Relaxed structures: LaAgTi2O6

In LaAgTi2O6, every Ag atom was replaced by Li, Na, Cu or Au. Each began in the structure of LaAgTi2O6, and the atoms and the lattice relaxed within its symmetry.

LaAuTi2O6 (P4/mmm), held on the lattice of LaAgTi2O6, relaxed in PBE (VASP):
{"group": "P4/mmm", "cell": {"a": 3.894, "c": 7.908}, "sites": [["Au", "1a", 0, 0, 0], ["La", "1b", 0, 0, 0.5], ["O", "1c", 0.5, 0.5, 0], ["O", "1d", 0.5, 0.5, 0.5], ["O", "4i", 0, 0.5, 0.2741], ["Ti", "2h", 0.5, 0.5, 0.2424]]}
